Relaxed structures: Cs2KTiF6

Biaxial strain was applied to Cs2KTiF6 in the (111) plane. Positive strain is tensile. The atoms and the rest of the lattice relaxed, so that the only stress is the imposed one.

Cs2KTiF6 (Fm-3m), spin-polarized, relaxed in r2SCAN (VASP):
{"group": "Fm-3m", "cell": {"a": 9.095}, "sites": [["Cs", "8c", 0.25, 0.25, 0.25], ["F", "24e", 0, 0, 0.2819], ["K", "4a", 0, 0, 0], ["Ti", "4b", 0, 0, 0.5]]}

Cs2KTiF6 (Fm-3m), -0.75% biaxial strain in the (111) plane, spin-polarized, relaxed in r2SCAN (VASP):
{"group": "R-3m", "cell": {"a": 6.382, "c": 15.911}, "sites": [["Cs", "6c", 0, 0, 0.2496], ["F", "18h", 0.0418, 0.5209, 0.2393], ["K", "3a", 0, 0, 0], ["Ti", "3b", 0, 0, 0.5]]}

Cs2KTiF6 (Fm-3m), -0.75% biaxial strain in the (111) plane, spin-polarized, relaxed in PBEsol (GPAW):
{"group": "R-3m", "cell": {"a": 6.346, "c": 15.824}, "sites": [["Cs", "6c", 0, 0, 0.2493], ["F", "18h", 0.0413, 0.5206, 0.2396], ["K", "3a", 0, 0, 0], ["Ti", "3b", 0, 0, 0.5]]}

Cs2KTiF6 (Fm-3m), -1.5% biaxial strain in the (111) plane, spin-polarized, relaxed in r2SCAN (VASP):
{"group": "R-3m", "cell": {"a": 6.334, "c": 16.037}, "sites": [["Cs", "6c", 0, 0, 0.2497], ["F", "18h", 0.0402, 0.5201, 0.2388], ["K", "3a", 0, 0, 0], ["Ti", "3b", 0, 0, 0.5]]}

Cs2KTiF6 (Fm-3m), -1.5% biaxial strain in the (111) plane, spin-polarized, relaxed in PBEsol (GPAW):
{"group": "R-3m", "cell": {"a": 6.298, "c": 15.954}, "sites": [["Cs", "6c", 0, 0, 0.2491], ["F", "18h", 0.0396, 0.5198, 0.2391], ["K", "3a", 0, 0, 0], ["Ti", "3b", 0, 0, 0.5]]}

Cs2KTiF6 (Fm-3m), -2.25% biaxial strain in the (111) plane, spin-polarized, relaxed in r2SCAN (VASP):
{"group": "R-3m", "cell": {"a": 6.286, "c": 16.169}, "sites": [["Cs", "6c", 0, 0, 0.2498], ["F", "18h", 0.0385, 0.5192, 0.2383], ["K", "3a", 0, 0, 0], ["Ti", "3b", 0, 0, 0.5]]}

Cs2KTiF6 (Fm-3m), -2.25% biaxial strain in the (111) plane, spin-polarized, relaxed in PBEsol (GPAW):
{"group": "R-3m", "cell": {"a": 6.25, "c": 16.094}, "sites": [["Cs", "6c", 0, 0, 0.2489], ["F", "18h", 0.0379, 0.5189, 0.2385], ["K", "3a", 0, 0, 0], ["Ti", "3b", 0, 0, 0.5]]}

Cs2KTiF6 (Fm-3m), -2.25% biaxial strain in the (111) plane, other dimensions held, spin-polarized, relaxed in r2SCAN (VASP):
{"group": "R-3m", "cell": {"a": 6.286, "c": 15.752}, "sites": [["Cs", "6c", 0, 0, 0.2498], ["F", "18h", 0.0391, 0.5195, 0.2397], ["K", "3a", 0, 0, 0], ["Ti", "3b", 0, 0, 0.5]]}

Cs2KTiF6 (Fm-3m), -2.25% biaxial strain in the (111) plane, other dimensions held, spin-polarized, relaxed in PBEsol (GPAW):
{"group": "R-3m", "cell": {"a": 6.25, "c": 15.661}, "sites": [["Cs", "6c", 0, 0, 0.2496], ["F", "18h", 0.0384, 0.5192, 0.24], ["K", "3a", 0, 0, 0], ["Ti", "3b", 0, 0, 0.5]]}
